Relaxed structures: Ti2Cl3Br3

One point defect at a time was put into Ti2Cl3Br3: Ti vacancy; Br vacancy; Cl interstitial. The perfect cell has 24 atoms. Its lattice was held, and the atoms relaxed.

Ti2Cl3Br3 (P-62m), relaxed in r2SCAN+D3(BJ) (VASP):
{"group": "P-62m", "cell": {"a": 6.424, "c": 5.829}, "sites": [["Br", "3g", 0, 0.6825, 0.5], ["Cl", "3f", 0, 0.3073, 0], ["Ti", "2e", 0, 0, 0.2277]]}

Ti2Cl3Br3 (P-62m), relaxed in rev-vdW-DF2 (VASP):
{"group": "P-62m", "cell": {"a": 6.414, "c": 5.815}, "sites": [["Br", "3f", 0, 0.3204, 0], ["Cl", "3g", 0, 0.6923, 0.5], ["Ti", "2e", 0, 0, 0.2691]]}

Ti2Cl3Br3 (P-62m), relaxed in optB88-vdW (SIESTA):
{"group": "P-62m", "cell": {"a": 6.456, "c": 5.877}, "sites": [["Br", "3g", 0, 0.3201, 0.5], ["Cl", "3f", 0, 0.6915, 0], ["Ti", "2e", 0, 0, 0.2289]]}

A neutral Ti vacancy in Ti2Cl3Br3 (P-62m), 24-atom cell, relaxed in r2SCAN+D3(BJ) (VASP):
{"group": "R3m", "cell": {"a": 11.127, "c": 17.487}, "sites": [["Br", "9b", 0.1036, 0.2073, 0.6654], ["Br", "9b", 0.1076, 0.2153, 0.3343], ["Br", "9b", 0.108, 0.2159, 0.0047], ["Cl", "9b", 0.1927, 0.0964, 0.1686], ["Cl", "9b", 0.2009, 0.1004, 0.499], ["Cl", "9b", 0.2037, 0.1018, 0.8286], ["Ti", "3a", 0, 0, 0.0674], ["Ti", "3a", 0, 0, 0.2526], ["Ti", "3a", 0, 0, 0.4179], ["Ti", "3a", 0, 0, 0.5783], ["Ti", "3a", 0, 0, 0.7716]]}

A neutral Ti vacancy in Ti2Cl3Br3 (P-62m), 24-atom cell, relaxed in rev-vdW-DF2 (VASP):
{"group": "R3m", "cell": {"a": 11.109, "c": 17.444}, "sites": [["Br", "9b", 0.1043, 0.2086, 0.6657], ["Br", "9b", 0.1083, 0.2165, 0.3344], ["Br", "9b", 0.1085, 0.2171, 0.004], ["Cl", "9b", 0.194, 0.097, 0.1683], ["Cl", "9b", 0.2018, 0.1009, 0.4989], ["Cl", "9b", 0.2049, 0.1025, 0.8292], ["Ti", "3a", 0, 0, 0.0672], ["Ti", "3a", 0, 0, 0.2522], ["Ti", "3a", 0, 0, 0.4178], ["Ti", "3a", 0, 0, 0.5786], ["Ti", "3a", 0, 0, 0.7722]]}

A neutral Ti vacancy in Ti2Cl3Br3 (P-62m), 24-atom cell, relaxed in optB88-vdW (SIESTA):
{"group": "R3m", "cell": {"a": 11.182, "c": 17.631}, "sites": [["Br", "9b", 0.1045, 0.209, 0.6654], ["Br", "9b", 0.1084, 0.2167, 0.3343], ["Br", "9b", 0.1085, 0.217, 0.0041], ["Cl", "9b", 0.1944, 0.0972, 0.1686], ["Cl", "9b", 0.2021, 0.101, 0.4989], ["Cl", "9b", 0.2049, 0.1025, 0.8293], ["Ti", "3a", 0, 0, 0.0662], ["Ti", "3a", 0, 0, 0.2518], ["Ti", "3a", 0, 0, 0.4179], ["Ti", "3a", 0, 0, 0.5787], ["Ti", "3a", 0, 0, 0.7731]]}

A neutral Br vacancy in Ti2Cl3Br3 (P-62m), 24-atom cell, relaxed in r2SCAN+D3(BJ) (VASP):
23
Lattice="6.424 0 5.8289 -3.212 5.5633 5.8289 -3.212 -5.5633 5.8289" pbc="T T T"
Ti -0.252 0 1.749
Ti -0.014 0 4.318
Br 2.086 0 5.834
Br -0.963 -1.806 5.864
Br -0.963 1.806 5.864
Ti 0.054 0 7.432
Cl -2.212 -3.921 8.707
Cl -1.939 0 8.737
Cl -2.212 3.921 8.707
Cl 1.047 -1.714 8.75
Cl 1.047 1.714 8.75
Cl 4.306 0 8.897
Ti 0.042 0 10.06
Br -0.995 -1.801 11.617
Br -0.995 1.801 11.617
Br 2.386 -3.794 11.659
Br 2.059 0 11.67
Br 2.386 3.794 11.659
Ti -0.042 0 13.163
Cl -2.148 0 14.414
Cl 0.981 -1.641 14.605
Cl 0.981 1.641 14.605
Ti -0.276 0 15.734

A neutral Br vacancy in Ti2Cl3Br3 (P-62m), 24-atom cell, relaxed in rev-vdW-DF2 (VASP):
23
Lattice="6.4135 0 5.8146 -3.2068 5.5543 5.8146 -3.2068 -5.5543 5.8146" pbc="T T T"
Ti -0.257 0 1.723
Ti -0.01 0 4.312
Br -0.959 -1.822 5.842
Br 2.093 0 5.817
Br -0.959 1.822 5.842
Ti 0.044 0 7.4
Cl -2.199 -3.916 8.672
Cl 1.049 -1.708 8.728
Cl -1.948 0 8.717
Cl 1.049 1.708 8.728
Cl -2.199 3.916 8.672
Cl 4.299 0 8.871
Ti 0.034 0 10.05
Br 2.352 -3.765 11.631
Br -0.989 -1.817 11.596
Br 2.072 0 11.643
Br -0.989 1.817 11.596
Br 2.352 3.765 11.631
Ti -0.034 0 13.126
Cl -2.141 0 14.38
Cl 0.988 -1.638 14.583
Cl 0.988 1.638 14.583
Ti -0.28 0 15.718

A neutral Br vacancy in Ti2Cl3Br3 (P-62m), 24-atom cell, relaxed in optB88-vdW (SIESTA):
23
Lattice="6.4562 0 5.8771 -3.2281 5.5912 5.8771 -3.2281 -5.5912 5.8771" pbc="T T T"
Ti -0.25 0 1.751
Ti -0.007 0 4.355
Br -0.966 -1.831 5.903
Br 2.109 0 5.885
Br -0.966 1.831 5.903
Ti 0.047 0 7.489
Cl -2.205 -3.939 8.77
Cl 1.054 -1.723 8.825
Cl -1.966 0 8.809
Cl 1.054 1.723 8.825
Cl -2.205 3.939 8.77
Cl 4.324 0 8.956
Ti 0.031 0 10.153
Br -1.009 -1.824 11.722
Br -1.009 1.824 11.722
Br 2.38 -3.796 11.756
Br 2.08 0 11.766
Br 2.38 3.796 11.756
Ti -0.041 0 13.27
Cl -2.164 0 14.546
Cl 0.996 -1.653 14.731
Cl 0.996 1.653 14.731
Ti -0.277 0 15.876

A neutral Cl interstitial in Ti2Cl3Br3 (P-62m), 24-atom cell, relaxed in r2SCAN+D3(BJ) (VASP):
25
Lattice="6.424 0 5.8289 -3.212 5.5633 5.8289 -3.212 -5.5633 5.8289" pbc="T T T"
Ti -0.422 -0.125 1.715
Cl -1.849 1.048 3.392
Ti -0.011 0.194 4.485
Br -1.099 -1.599 5.937
Br 2.076 0.09 5.863
Br -0.744 2.021 6.193
Ti 0.091 0.062 7.472
Cl 4.078 -1.297 7.733
Cl -2.112 -3.962 8.758
Cl 0.951 -1.721 8.808
Cl -1.848 0.128 8.887
Cl 1.178 1.647 8.884
Cl -2.426 3.949 8.949
Ti 0.111 0.015 10.237
Br 2.712 3.477 11.363
Br 2.142 -3.936 11.633
Br -0.888 -1.77 11.735
Br 2.197 -0.012 11.663
Br -0.875 1.83 11.749
Br -4.417 0.068 11.879
Ti 0.164 0.028 13.223
Cl 1.359 -1.546 14.49
Cl -1.766 -0.082 14.592
Cl 1.218 1.586 14.697
Ti 0.182 -0.09 15.996

A neutral Cl interstitial in Ti2Cl3Br3 (P-62m), 24-atom cell, relaxed in rev-vdW-DF2 (VASP):
25
Lattice="6.4135 0 5.8146 -3.2068 5.5543 5.8146 -3.2068 -5.5543 5.8146" pbc="T T T"
Ti -0.409 -0.134 1.685
Cl -1.856 1.033 3.379
Ti -0.015 0.198 4.488
Br 2.088 0.113 5.848
Br -1.105 -1.614 5.919
Br -0.74 2.039 6.176
Ti 0.086 0.058 7.431
Cl 4.064 -1.302 7.695
Cl -2.116 -3.951 8.725
Cl 0.953 -1.718 8.787
Cl -1.855 0.128 8.861
Cl 1.17 1.648 8.867
Cl -2.409 3.941 8.932
Ti 0.103 0.015 10.227
Br 2.727 3.451 11.351
Br 2.143 -3.9 11.606
Br 2.203 -0.014 11.634
Br -0.892 -1.787 11.709
Br -0.889 1.839 11.724
Br -4.393 0.068 11.86
Ti 0.159 0.027 13.182
Cl 1.357 -1.545 14.461
Cl -1.774 -0.091 14.564
Cl 1.226 1.582 14.66
Ti 0.173 -0.083 15.977

A neutral Cl interstitial in Ti2Cl3Br3 (P-62m), 24-atom cell, relaxed in optB88-vdW (SIESTA):
25
Lattice="6.4562 0 5.8771 -3.2281 5.5912 5.8771 -3.2281 -5.5912 5.8771" pbc="T T T"
Ti -0.427 -0.129 1.721
Cl -1.881 1.044 3.432
Ti -0.011 0.201 4.524
Br 2.102 0.102 5.909
Br -1.108 -1.626 5.98
Br -0.753 2.05 6.253
Ti 0.084 0.059 7.519
Cl 4.095 -1.309 7.785
Cl -2.126 -3.96 8.832
Cl 0.96 -1.736 8.88
Cl -1.871 0.121 8.96
Cl 1.178 1.659 8.959
Cl -2.425 3.967 9.019
Ti 0.104 0.012 10.331
Br 2.726 3.475 11.447
Br 2.156 -3.932 11.735
Br -0.899 -1.798 11.835
Br 2.219 -0.018 11.755
Br -0.893 1.85 11.848
Br -4.412 0.072 11.978
Ti 0.163 0.025 13.328
Cl 1.377 -1.557 14.611
Cl -1.781 -0.082 14.718
Cl 1.234 1.597 14.817
Ti 0.187 -0.088 16.148
